Relaxed structures: VMnIr2

One point defect at a time was put into VMnIr2: Ir-on-V antisite; Mn vacancy; Ir vacancy. The perfect cell has 32 atoms. Its lattice was held, and the atoms relaxed.

VMnIr2 (P4/mmm), spin-polarized, relaxed in r2SCAN (doubtful):
{"group": "P4/mmm", "cell": {"a": 3.865, "c": 3.637}, "sites": [["Ir", "2e", 0, 0.5, 0.5], ["Mn", "1c", 0.5, 0.5, 0], ["V", "1a", 0, 0, 0]]}

A neutral Ir-on-V antisite in VMnIr2 (P4/mmm), 32-atom cell, spin-polarized, relaxed in r2SCAN (doubtful):
{"group": "I4/mmm", "cell": {"a": 7.731, "c": 14.548}, "sites": [["Ir", "2a", 0, 0, 0], ["Ir", "16n", 0, 0.2499, 0.1265], ["Ir", "16n", 0, 0.2504, 0.3752], ["Mn", "8f", 0.25, 0.25, 0.25], ["Mn", "8h", 0.2462, 0.2462, 0], ["V", "2b", 0, 0, 0.5], ["V", "4c", 0, 0.5, 0], ["V", "4d", 0, 0.5, 0.25], ["V", "4e", 0, 0, 0.2536]]}

A neutral Ir-on-V antisite in VMnIr2 (P4/mmm), 32-atom cell, spin-polarized, relaxed in PBEsol (doubtful):
{"group": "I4/mmm", "cell": {"a": 7.557, "c": 14.593}, "sites": [["Ir", "2a", 0, 0, 0], ["Ir", "16n", 0, 0.2499, 0.3753], ["Ir", "16n", 0, 0.2503, 0.1261], ["Mn", "8f", 0.25, 0.25, 0.25], ["Mn", "8h", 0.2476, 0.2476, 0], ["V", "2b", 0, 0, 0.5], ["V", "4c", 0, 0.5, 0], ["V", "4d", 0, 0.5, 0.25], ["V", "4e", 0, 0, 0.2525]]}

A neutral Mn vacancy in VMnIr2 (P4/mmm), 32-atom cell, spin-polarized, relaxed in r2SCAN (doubtful):
{"group": "I4/mmm", "cell": {"a": 7.731, "c": 14.548}, "sites": [["Ir", "16n", 0, 0.2476, 0.1232], ["Ir", "16n", 0, 0.2497, 0.3778], ["Mn", "2b", 0, 0, 0.5], ["Mn", "4c", 0, 0.5, 0], ["Mn", "4d", 0, 0.5, 0.25], ["Mn", "4e", 0, 0, 0.2506], ["V", "8f", 0.25, 0.25, 0.25], ["V", "8h", 0.2373, 0.2373, 0]]}

A neutral Mn vacancy in VMnIr2 (P4/mmm), 32-atom cell, spin-polarized, relaxed in PBEsol:
{"group": "I4/mmm", "cell": {"a": 7.557, "c": 14.593}, "sites": [["Ir", "16n", 0, 0.249, 0.3755], ["Ir", "16n", 0, 0.249, 0.1247], ["Mn", "2a", 0, 0, 0], ["Mn", "4c", 0, 0.5, 0], ["Mn", "4d", 0, 0.5, 0.25], ["Mn", "4e", 0, 0, 0.2516], ["V", "8f", 0.25, 0.25, 0.25], ["V", "8h", 0.2488, 0.2488, 0.5]]}

A neutral Ir vacancy in VMnIr2 (P4/mmm), 32-atom cell, spin-polarized, relaxed in r2SCAN (doubtful):
{"group": "Immm", "cell": {"a": 7.731, "b": 7.731, "c": 14.548}, "sites": [["Ir", "2b", 0, 0.5, 0.5], ["Ir", "2c", 0, 0, 0.5], ["Ir", "2d", 0, 0.5, 0], ["Ir", "4i", 0, 0, 0.2409], ["Ir", "4j", 0, 0.5, 0.259], ["Ir", "8k", 0.25, 0.25, 0.25], ["Ir", "8n", 0.2479, 0.2475, 0], ["Mn", "8l", 0, 0.2427, 0.3738], ["Mn", "8l", 0, 0.257, 0.1244], ["V", "8m", 0.2463, 0, 0.1195], ["V", "8m", 0.2496, 0.5, 0.1274]]}

A neutral Ir vacancy in VMnIr2 (P4/mmm), 32-atom cell, spin-polarized, relaxed in PBEsol (doubtful):
{"group": "Immm", "cell": {"a": 7.557, "b": 7.557, "c": 14.593}, "sites": [["Ir", "2b", 0, 0.5, 0.5], ["Ir", "2c", 0, 0, 0.5], ["Ir", "2d", 0, 0.5, 0], ["Ir", "4i", 0, 0, 0.2441], ["Ir", "4j", 0, 0.5, 0.2541], ["Ir", "8k", 0.25, 0.25, 0.25], ["Ir", "8n", 0.2466, 0.2475, 0], ["Mn", "8l", 0, 0.2463, 0.3739], ["Mn", "8l", 0, 0.255, 0.1242], ["V", "8m", 0.2476, 0, 0.3735], ["V", "8m", 0.2482, 0, 0.1216]]}
